Ti3RuCN3 (Pmm2)

Ti3RuCN3 was derived from Ti3VCN3 (Pmm2; itself made from TiN by substitution) by replacing V by Ru.

Structure relaxed by r2SCAN in our DFT code. Also run on that structure: the hybrid HSE06 (our DFT code). Relaxed separately: PBEsol (our DFT code) and the machine-learned potential SevenNet-l3i5.

Computing times, on virtual CPUs of a shared AMD EPYC server
Method | k-points | One run
r2SCAN (our DFT code) | 14×10×7 | 91 s on 1 CPU
PBEsol (our DFT code) | 14×10×7 | 74 s on 1 CPU
TM (VASP) | 14×10×7 | not given
LAK (VASP) | 14×10×7 | not given
HSE06 (our DFT code) | 11×8×6 | 72 s on 4 CPUs
SevenNet-l3i5 | n/a | under 1 s on 1 CPU
PBEsol+DMFT (w2dynamics) | 12×8×6 | not given
One run is the wall time to compute the 8-atom cell from scratch, at fixed geometry with those k-points, plus any analysis of its bands, orbitals and charges, which differs between methods. DMFT's k-points and times are for primitive cells, which can have fewer atoms, and one run covers its bands and all the iterations of its loop.

The formation energy's elemental references include diamond-cubic C. HSE06 tends to make a metal's bands too wide and its moments too large, so a GGA is often nearer to measurement. The density of states is a broadened average over interpolated bands, and can be 20% or more from the value at the Fermi level itself.

The crystal is orthorhombic (Pmm2). Its primitive cell in extended XYZ format, in Å:
8
Lattice="3.0486 0 0 0 4.233 0 0 0 6.0508" pbc="T T T"
C 0 2.116 0.015
N 0 2.116 2.92
N 1.524 0 1.481
N 1.524 0 4.452
Ti 0 0 5.998
Ti 0 0 3.038
Ti 1.524 2.116 1.5
Ru 1.524 2.116 4.798

At 0 K, PBEsol finds an imaginary vibration in a supercell of 192 atoms, which may only come from too few k-points.

Formation energy (eV/atom): r2SCAN gives −1.232, PBEsol gives −1.179, SevenNet-l3i5 gives −1.033
Volume per atom (Å³): r2SCAN gives 9.76, PBEsol gives 9.56, SevenNet-l3i5 gives 9.91
Bulk modulus (GPa): PBEsol gives 286
Density of states at E_F (states/eV per atom): r2SCAN gives 0.29, HSE06 gives 0.15, PBEsol gives 0.32
Shear modulus (GPa): PBEsol gives 110
Debye temperature from elasticity (K): PBEsol gives 647
Highest phonon at Γ (cm⁻¹): PBEsol gives 751, SevenNet-l3i5 gives 646

It has no band gap in r2SCAN, and the states at the Fermi level are mainly Ti d. It has none in HSE06 either. Dynamical mean-field theory (PBEsol+DMFT in w2dynamics; U = 4.8 eV and J = 0.62 eV on Ru d; U = 4.6 eV and J = 0.57 eV on Ti d; a static U of 6 eV on N p) describes the paramagnet at 600 K. Such results depend on U and J, and some true Mott insulators stay metals. The paramagnet is a Fermi liquid. It has a mass enhancement of 1.1 and no large unscreened d moment.